Relaxed structures: Bi2STeCl2

A uniaxial stress strained Bi2STeCl2 along [0001]. Positive strain is tensile. Indices refer to the conventional cell of the ordered crystal (P3m1). The atoms and the rest of the lattice relaxed, so that the only stress is the imposed one.

Bi2STeCl2 (P3m1), relaxed in LDA (VASP):
{"group": "P3m1", "cell": {"a": 4.093, "c": 11.811}, "sites": [["Bi", "1a", 0, 0, 0.008], ["Bi", "1b", "1/3", "2/3", 0.4756], ["Cl", "1c", "2/3", "1/3", 0.3332], ["Cl", "1c", "2/3", "1/3", 0.8633], ["S", "1b", "1/3", "2/3", 0.122], ["Te", "1a", 0, 0, 0.6284]]}

Bi2STeCl2 (P3m1), relaxed in r2SCAN+D3(BJ)-ATM (our DFT code):
{"group": "P3m1", "cell": {"a": 4.148, "c": 12.395}, "sites": [["Bi", "1a", 0, 0, 0.0086], ["Bi", "1b", "1/3", "2/3", 0.4763], ["Cl", "1c", "2/3", "1/3", 0.3387], ["Cl", "1c", "2/3", "1/3", 0.8694], ["S", "1b", "1/3", "2/3", 0.1158], ["Te", "1a", 0, 0, 0.6215]]}

Bi2STeCl2 (P3m1), -1% uniaxial strain along [0001], relaxed in HSE06+D3 (VASP):
{"group": "P3m1", "cell": {"a": 4.14, "c": 12.513}, "sites": [["Bi", "1a", 0, 0, 0.008], ["Bi", "1b", "1/3", "2/3", 0.4766], ["Cl", "1c", "2/3", "1/3", 0.3418], ["Cl", "1c", "2/3", "1/3", 0.8716], ["S", "1b", "1/3", "2/3", 0.113], ["Te", "1a", 0, 0, 0.6193]]}

Bi2STeCl2 (P3m1), -1% uniaxial strain along [0001], relaxed in rVV10 (our DFT code):
{"group": "P3m1", "cell": {"a": 4.218, "c": 11.987}, "sites": [["Bi", "1a", 0, 0, 0.0092], ["Bi", "1b", "1/3", "2/3", 0.4761], ["Cl", "1c", "2/3", "1/3", 0.3325], ["Cl", "1c", "2/3", "1/3", 0.8633], ["S", "1b", "1/3", "2/3", 0.1213], ["Te", "1a", 0, 0, 0.6281]]}

Bi2STeCl2 (P3m1), -1% uniaxial strain along [0001], relaxed in r2SCAN+D3(BJ) (our DFT code):
{"group": "P3m1", "cell": {"a": 4.152, "c": 12.2}, "sites": [["Bi", "1a", 0, 0, 0.0089], ["Bi", "1b", "1/3", "2/3", 0.4762], ["Cl", "1c", "2/3", "1/3", 0.337], ["Cl", "1c", "2/3", "1/3", 0.868], ["S", "1b", "1/3", "2/3", 0.1172], ["Te", "1a", 0, 0, 0.6232]]}

Bi2STeCl2 (P3m1), -1% uniaxial strain along [0001], relaxed in LDA (VASP):
{"group": "P3m1", "cell": {"a": 4.102, "c": 11.693}, "sites": [["Bi", "1a", 0, 0, 0.0082], ["Bi", "1b", "1/3", "2/3", 0.4754], ["Cl", "1c", "2/3", "1/3", 0.3323], ["Cl", "1c", "2/3", "1/3", 0.8627], ["S", "1b", "1/3", "2/3", 0.1226], ["Te", "1a", 0, 0, 0.6292]]}

Bi2STeCl2 (P3m1), -1% uniaxial strain along [0001], relaxed in r2SCAN+D3(BJ)-ATM (our DFT code):
{"group": "P3m1", "cell": {"a": 4.155, "c": 12.27}, "sites": [["Bi", "1a", 0, 0, 0.0087], ["Bi", "1b", "1/3", "2/3", 0.4762], ["Cl", "1c", "2/3", "1/3", 0.3379], ["Cl", "1c", "2/3", "1/3", 0.8687], ["S", "1b", "1/3", "2/3", 0.1165], ["Te", "1a", 0, 0, 0.6225]]}

Bi2STeCl2 (P3m1), +1% uniaxial strain along [0001], relaxed in HSE06+D3 (VASP):
{"group": "P3m1", "cell": {"a": 4.132, "c": 12.766}, "sites": [["Bi", "1a", 0, 0, 0.0082], ["Bi", "1b", "1/3", "2/3", 0.4764], ["Cl", "1c", "2/3", "1/3", 0.3435], ["Cl", "1c", "2/3", "1/3", 0.8738], ["S", "1b", "1/3", "2/3", 0.1118], ["Te", "1a", 0, 0, 0.6168]]}

Bi2STeCl2 (P3m1), +1% uniaxial strain along [0001], relaxed in rVV10 (our DFT code):
{"group": "P3m1", "cell": {"a": 4.199, "c": 12.229}, "sites": [["Bi", "1a", 0, 0, 0.0089], ["Bi", "1b", "1/3", "2/3", 0.4764], ["Cl", "1c", "2/3", "1/3", 0.3341], ["Cl", "1c", "2/3", "1/3", 0.8645], ["S", "1b", "1/3", "2/3", 0.1201], ["Te", "1a", 0, 0, 0.6265]]}

Bi2STeCl2 (P3m1), +1% uniaxial strain along [0001], relaxed in r2SCAN+D3(BJ) (our DFT code):
{"group": "P3m1", "cell": {"a": 4.138, "c": 12.447}, "sites": [["Bi", "1a", 0, 0, 0.0086], ["Bi", "1b", "1/3", "2/3", 0.4764], ["Cl", "1c", "2/3", "1/3", 0.3388], ["Cl", "1c", "2/3", "1/3", 0.8694], ["S", "1b", "1/3", "2/3", 0.1158], ["Te", "1a", 0, 0, 0.6214]]}

Bi2STeCl2 (P3m1), +1% uniaxial strain along [0001], relaxed in LDA (VASP):
{"group": "P3m1", "cell": {"a": 4.085, "c": 11.929}, "sites": [["Bi", "1a", 0, 0, 0.0078], ["Bi", "1b", "1/3", "2/3", 0.4758], ["Cl", "1c", "2/3", "1/3", 0.3341], ["Cl", "1c", "2/3", "1/3", 0.8639], ["S", "1b", "1/3", "2/3", 0.1212], ["Te", "1a", 0, 0, 0.6276]]}

Bi2STeCl2 (P3m1), +1% uniaxial strain along [0001], relaxed in r2SCAN+D3(BJ)-ATM (our DFT code):
{"group": "P3m1", "cell": {"a": 4.142, "c": 12.518}, "sites": [["Bi", "1a", 0, 0, 0.0085], ["Bi", "1b", "1/3", "2/3", 0.4765], ["Cl", "1c", "2/3", "1/3", 0.3397], ["Cl", "1c", "2/3", "1/3", 0.8702], ["S", "1b", "1/3", "2/3", 0.1151], ["Te", "1a", 0, 0, 0.6206]]}

Bi2STeCl2 (P3m1), +2% uniaxial strain along [0001], relaxed in HSE06+D3 (VASP):
{"group": "P3m1", "cell": {"a": 4.128, "c": 12.892}, "sites": [["Bi", "1a", 0, 0, 0.0082], ["Bi", "1b", "1/3", "2/3", 0.4763], ["Cl", "1c", "2/3", "1/3", 0.3445], ["Cl", "1c", "2/3", "1/3", 0.8749], ["S", "1b", "1/3", "2/3", 0.1111], ["Te", "1a", 0, 0, 0.6156]]}

Bi2STeCl2 (P3m1), +2% uniaxial strain along [0001], relaxed in rVV10 (our DFT code):
{"group": "P3m1", "cell": {"a": 4.192, "c": 12.35}, "sites": [["Bi", "1a", 0, 0, 0.0087], ["Bi", "1b", "1/3", "2/3", 0.4766], ["Cl", "1c", "2/3", "1/3", 0.335], ["Cl", "1c", "2/3", "1/3", 0.8651], ["S", "1b", "1/3", "2/3", 0.1194], ["Te", "1a", 0, 0, 0.6258]]}

Bi2STeCl2 (P3m1), +2% uniaxial strain along [0001], relaxed in r2SCAN+D3(BJ) (our DFT code):
{"group": "P3m1", "cell": {"a": 4.132, "c": 12.57}, "sites": [["Bi", "1a", 0, 0, 0.0084], ["Bi", "1b", "1/3", "2/3", 0.4765], ["Cl", "1c", "2/3", "1/3", 0.3398], ["Cl", "1c", "2/3", "1/3", 0.8702], ["S", "1b", "1/3", "2/3", 0.115], ["Te", "1a", 0, 0, 0.6205]]}

Bi2STeCl2 (P3m1), +2% uniaxial strain along [0001], relaxed in LDA (VASP):
{"group": "P3m1", "cell": {"a": 4.077, "c": 12.048}, "sites": [["Bi", "1a", 0, 0, 0.0076], ["Bi", "1b", "1/3", "2/3", 0.476], ["Cl", "1c", "2/3", "1/3", 0.3351], ["Cl", "1c", "2/3", "1/3", 0.8646], ["S", "1b", "1/3", "2/3", 0.1205], ["Te", "1a", 0, 0, 0.6268]]}

Bi2STeCl2 (P3m1), +2% uniaxial strain along [0001], relaxed in r2SCAN+D3(BJ)-ATM (our DFT code):
{"group": "P3m1", "cell": {"a": 4.137, "c": 12.642}, "sites": [["Bi", "1a", 0, 0, 0.0084], ["Bi", "1b", "1/3", "2/3", 0.4765], ["Cl", "1c", "2/3", "1/3", 0.3406], ["Cl", "1c", "2/3", "1/3", 0.871], ["S", "1b", "1/3", "2/3", 0.1143], ["Te", "1a", 0, 0, 0.6196]]}

Bi2STeCl2 (P3m1), +2% uniaxial strain along [0001], other dimensions held, relaxed in HSE06+D3 (VASP):
{"group": "P3m1", "cell": {"a": 4.136, "c": 12.892}, "sites": [["Bi", "1a", 0, 0, 0.0083], ["Bi", "1b", "1/3", "2/3", 0.4762], ["Cl", "1c", "2/3", "1/3", 0.3447], ["Cl", "1c", "2/3", "1/3", 0.8753], ["S", "1b", "1/3", "2/3", 0.1108], ["Te", "1a", 0, 0, 0.6152]]}

Bi2STeCl2 (P3m1), +2% uniaxial strain along [0001], other dimensions held, relaxed in rVV10 (our DFT code):
{"group": "P3m1", "cell": {"a": 4.208, "c": 12.35}, "sites": [["Bi", "1a", 0, 0, 0.0089], ["Bi", "1b", "1/3", "2/3", 0.4763], ["Cl", "1c", "2/3", "1/3", 0.3354], ["Cl", "1c", "2/3", "1/3", 0.866], ["S", "1b", "1/3", "2/3", 0.119], ["Te", "1a", 0, 0, 0.6249]]}

Bi2STeCl2 (P3m1), +2% uniaxial strain along [0001], other dimensions held, relaxed in r2SCAN+D3(BJ) (our DFT code):
{"group": "P3m1", "cell": {"a": 4.144, "c": 12.57}, "sites": [["Bi", "1a", 0, 0, 0.0085], ["Bi", "1b", "1/3", "2/3", 0.4764], ["Cl", "1c", "2/3", "1/3", 0.3402], ["Cl", "1c", "2/3", "1/3", 0.8708], ["S", "1b", "1/3", "2/3", 0.1146], ["Te", "1a", 0, 0, 0.62]]}

Bi2STeCl2 (P3m1), +2% uniaxial strain along [0001], other dimensions held, relaxed in LDA (VASP):
{"group": "P3m1", "cell": {"a": 4.093, "c": 12.048}, "sites": [["Bi", "1a", 0, 0, 0.0077], ["Bi", "1b", "1/3", "2/3", 0.4758], ["Cl", "1c", "2/3", "1/3", 0.3357], ["Cl", "1c", "2/3", "1/3", 0.8654], ["S", "1b", "1/3", "2/3", 0.1199], ["Te", "1a", 0, 0, 0.626]]}

Bi2STeCl2 (P3m1), +2% uniaxial strain along [0001], other dimensions held, relaxed in r2SCAN+D3(BJ)-ATM (our DFT code):
{"group": "P3m1", "cell": {"a": 4.148, "c": 12.642}, "sites": [["Bi", "1a", 0, 0, 0.0084], ["Bi", "1b", "1/3", "2/3", 0.4764], ["Cl", "1c", "2/3", "1/3", 0.3411], ["Cl", "1c", "2/3", "1/3", 0.8715], ["S", "1b", "1/3", "2/3", 0.1139], ["Te", "1a", 0, 0, 0.6191]]}
